Crystal record: BaRu2Sn (R-3m)

BaRu2Sn was derived from BaRh2Sn (R-3m) by replacing Rh by Ru.

Structure relaxed by r2SCAN in our DFT code. Relaxed separately: the hybrid HSE06 (our DFT code) and PBEsol (our DFT code).

Computing times, on virtual CPUs of a shared AMD EPYC server
Method | k-points | One run
r2SCAN (our DFT code) | 11×11×11 | 2.6 min on 1 CPU
PBEsol (our DFT code) | 11×11×11 | 1.7 min on 1 CPU
SCAN+rVV10 (VASP) | 11×11×11 | not given
r2SCAN+D3(BJ)-ATM (our DFT code) | 11×11×11 | 1.7 min on 1 CPU
HSE06 (our DFT code) | 9×9×9 | 62 s on 12 CPUs
PBEsol+DMFT (w2dynamics) | 10×10×10 | not given
One run is the wall time to compute the 4-atom cell from scratch, at fixed geometry with those k-points, plus any analysis of its bands, orbitals and charges, which differs between methods. DMFT's k-points and times are for primitive cells, which can have fewer atoms, and one run covers its bands and all the iterations of its loop.

r2SCAN tends to overstate a metal's moments. HSE06 tends to make a metal's bands too wide and its moments too large, so a GGA is often nearer to measurement. The density of states is a broadened average over interpolated bands, and can be 20% or more from the value at the Fermi level itself. Bulk BaRu2Sn was computed with parallel spins. At its relaxed geometry under PBEsol, one antiparallel start ends within 15 meV per magnetic atom, so the true order is left open. That test may not hold for r2SCAN, which finds much larger moments.

The crystal is trigonal (R-3m). Its primitive cell in POSCAR format:
BaRu2Sn
1.0
0 -2.3038 3.9904
0 -2.3038 -3.9904
5.8215 2.3038 -1.3301
Ru Sn Ba
2 1 1
Direct
0.3524 0.1762 0.5285
0.6476 0.8238 0.4715
0 0.5 0.5
0 0 0

At 0 K, r2SCAN finds no imaginary vibration at the zone centre, though the machine-learned potential MACE-MPA-0 finds it unstable against strain.

Property | Method and value
Formation energy (eV/atom) | r2SCAN gives −0.047, HSE06 gives −0.102, PBEsol gives 0.069
Spin moment per atom (μB) | r2SCAN gives 0.38, HSE06 gives 0.38, PBEsol gives 0.17
Volume per atom (Å³) | r2SCAN gives 26.76, HSE06 gives 26.62, PBEsol gives 25.79
Bulk modulus (GPa) | PBEsol gives 81
Density of states at E_F (states/eV per atom) | r2SCAN gives 0.52, HSE06 gives 0.38, PBEsol gives 0.96
Shear modulus (GPa) | PBEsol gives 27

It has no band gap in r2SCAN, and the states at the Fermi level are mainly Ru d and Sn p. It has none in HSE06 either. Dynamical mean-field theory (PBEsol+DMFT in w2dynamics; U = 4.7 eV and J = 0.62 eV on Ru d) describes the paramagnet at 600 K. Such results depend on U and J. The paramagnet is a Fermi liquid. It has a mass enhancement of 1.5 and no large unscreened d moment.